Relaxed structures: LaYGaAl

In LaYGaAl, one Al atom in 16 was replaced by Zn or Ge. All runs used one cell of 64 atoms, in which the atoms and the lattice relaxed.

LaYGaAl (F-43m), relaxed in PBEsol:
{"group": "F-43m", "cell": {"a": 7.287}, "sites": [["Al", "4c", 0.25, 0.25, 0.25], ["Ga", "4d", 0.25, 0.25, 0.75], ["La", "4a", 0, 0, 0], ["Y", "4b", 0, 0, 0.5]]}

LaYGaAl (F-43m), relaxed in r2SCAN+SOC:
{"group": "F-43m", "cell": {"a": 7.386}, "sites": [["Al", "4c", 0.25, 0.25, 0.25], ["Ga", "4d", 0.25, 0.25, 0.75], ["La", "4a", 0, 0, 0], ["Y", "4b", 0, 0, 0.5]]}

LaYGaAl (F-43m), relaxed in HISS:
{"group": "F-43m", "cell": {"a": 7.379}, "sites": [["Al", "4c", 0.25, 0.25, 0.25], ["Ga", "4d", 0.25, 0.25, 0.75], ["La", "4a", 0, 0, 0], ["Y", "4b", 0, 0, 0.5]]}

LaYGaAl (F-43m), relaxed in HSE06:
{"group": "F-43m", "cell": {"a": 7.379}, "sites": [["Al", "4c", 0.25, 0.25, 0.25], ["Ga", "4d", 0.25, 0.25, 0.75], ["La", "4a", 0, 0, 0], ["Y", "4b", 0, 0, 0.5]]}

Zn substituting for Al in LaYGaAl (F-43m), 1 in 16, relaxed in r2SCAN:
{"group": "I-43m", "cell": {"a": 14.767}, "sites": [["Al", "6b", 0, 0, 0.5], ["Al", "24g", 0.0002, 0.2496, 0.2496], ["Ga", "8c", 0.2495, 0.2495, 0.2495], ["Ga", "12d", 0, 0.25, 0.5], ["Ga", "12e", 0, 0, 0.2483], ["La", "8c", 0.1246, 0.1246, 0.8754], ["La", "24g", 0.1249, 0.3751, 0.6249], ["Y", "8c", 0.1236, 0.1236, 0.1236], ["Y", "24g", 0.1251, 0.1251, 0.6253], ["Zn", "2a", 0, 0, 0]]}

Zn substituting for Al in LaYGaAl (F-43m), 1 in 16, relaxed in PBEsol:
{"group": "I-43m", "cell": {"a": 14.57}, "sites": [["Al", "6b", 0, 0, 0.5], ["Al", "24g", 0.0002, 0.2496, 0.2496], ["Ga", "8c", 0.2494, 0.2494, 0.2494], ["Ga", "12d", 0, 0.25, 0.5], ["Ga", "12e", 0, 0, 0.2488], ["La", "8c", 0.1246, 0.1246, 0.8754], ["La", "24g", 0.1248, 0.375, 0.625], ["Y", "8c", 0.1234, 0.1234, 0.1234], ["Y", "24g", 0.1251, 0.1251, 0.6253], ["Zn", "2a", 0, 0, 0]]}

Zn substituting for Al in LaYGaAl (F-43m), 1 in 16, relaxed in r2SCAN+SOC:
{"group": "I-43m", "cell": {"a": 14.766}, "sites": [["Al", "6b", 0, 0, 0.5], ["Al", "24g", 0.0002, 0.2496, 0.2496], ["Ga", "8c", 0.2495, 0.2495, 0.2495], ["Ga", "12d", 0, 0.25, 0.5], ["Ga", "12e", 0, 0, 0.2483], ["La", "8c", 0.1246, 0.1246, 0.8754], ["La", "24g", 0.1249, 0.3751, 0.6249], ["Y", "8c", 0.1237, 0.1237, 0.1237], ["Y", "24g", 0.1251, 0.1251, 0.6253], ["Zn", "2a", 0, 0, 0]]}

Zn substituting for Al in LaYGaAl (F-43m), 1 in 16, relaxed in HSE06:
{"group": "I-43m", "cell": {"a": 14.754}, "sites": [["Al", "6b", 0, 0, 0.5], ["Al", "24g", 0.0001, 0.2497, 0.2497], ["Ga", "8c", 0.2495, 0.2495, 0.2495], ["Ga", "12d", 0, 0.25, 0.5], ["Ga", "12e", 0, 0, 0.2479], ["La", "8c", 0.1248, 0.1248, 0.8752], ["La", "24g", 0.1248, 0.3752, 0.6248], ["Y", "8c", 0.1241, 0.1241, 0.1241], ["Y", "24g", 0.1251, 0.1251, 0.6254], ["Zn", "2a", 0, 0, 0]]}

Ge substituting for Al in LaYGaAl (F-43m), 1 in 16, relaxed in r2SCAN:
{"group": "I-43m", "cell": {"a": 14.767}, "sites": [["Al", "6b", 0, 0, 0.5], ["Al", "24g", 0.0004, 0.2493, 0.2493], ["Ga", "8c", 0.2497, 0.2497, 0.2497], ["Ga", "12d", 0, 0.25, 0.5], ["Ga", "12e", 0, 0, 0.2558], ["Ge", "2a", 0, 0, 0], ["La", "8c", 0.1241, 0.1241, 0.8759], ["La", "24g", 0.1249, 0.3741, 0.6259], ["Y", "8c", 0.1223, 0.1223, 0.1223], ["Y", "24g", 0.1245, 0.3747, 0.3747]]}

Ge substituting for Al in LaYGaAl (F-43m), 1 in 16, relaxed in PBEsol:
{"group": "I-43m", "cell": {"a": 14.567}, "sites": [["Al", "6b", 0, 0, 0.5], ["Al", "24g", 0.0002, 0.2494, 0.2494], ["Ga", "8c", 0.2499, 0.2499, 0.2499], ["Ga", "12d", 0, 0.25, 0.5], ["Ga", "12e", 0, 0, 0.2554], ["Ge", "2a", 0, 0, 0], ["La", "8c", 0.1238, 0.1238, 0.8762], ["La", "24g", 0.125, 0.3742, 0.6258], ["Y", "8c", 0.1227, 0.1227, 0.1227], ["Y", "24g", 0.1245, 0.3747, 0.3747]]}

Ge substituting for Al in LaYGaAl (F-43m), 1 in 16, relaxed in r2SCAN+SOC:
{"group": "I-43m", "cell": {"a": 14.766}, "sites": [["Al", "6b", 0, 0, 0.5], ["Al", "24g", 0.0004, 0.2493, 0.2493], ["Ga", "8c", 0.2497, 0.2497, 0.2497], ["Ga", "12d", 0, 0.25, 0.5], ["Ga", "12e", 0, 0, 0.2558], ["Ge", "2a", 0, 0, 0], ["La", "8c", 0.1241, 0.1241, 0.8759], ["La", "24g", 0.1249, 0.3741, 0.6259], ["Y", "8c", 0.1222, 0.1222, 0.1222], ["Y", "24g", 0.1245, 0.3747, 0.3747]]}

Ge substituting for Al in LaYGaAl (F-43m), 1 in 16, relaxed in HISS:
{"group": "I-43m", "cell": {"a": 14.753}, "sites": [["Al", "6b", 0, 0, 0.5], ["Al", "24g", 0.0004, 0.2493, 0.2493], ["Ga", "8c", 0.2496, 0.2496, 0.2496], ["Ga", "12d", 0, 0.25, 0.5], ["Ga", "12e", 0, 0, 0.2558], ["Ge", "2a", 0, 0, 0], ["La", "8c", 0.1242, 0.1242, 0.8758], ["La", "24g", 0.125, 0.374, 0.626], ["Y", "8c", 0.1221, 0.1221, 0.1221], ["Y", "24g", 0.1245, 0.3748, 0.3748]]}

Ge substituting for Al in LaYGaAl (F-43m), 1 in 16, relaxed in HSE06:
{"group": "I-43m", "cell": {"a": 14.753}, "sites": [["Al", "6b", 0, 0, 0.5], ["Al", "24g", 0.0003, 0.2494, 0.2494], ["Ga", "8c", 0.2498, 0.2498, 0.2498], ["Ga", "12d", 0, 0.25, 0.5], ["Ga", "12e", 0, 0, 0.2556], ["Ge", "2a", 0, 0, 0], ["La", "8c", 0.1241, 0.1241, 0.8759], ["La", "24g", 0.1251, 0.3741, 0.6259], ["Y", "8c", 0.1224, 0.1224, 0.1224], ["Y", "24g", 0.1244, 0.3747, 0.3747]]}
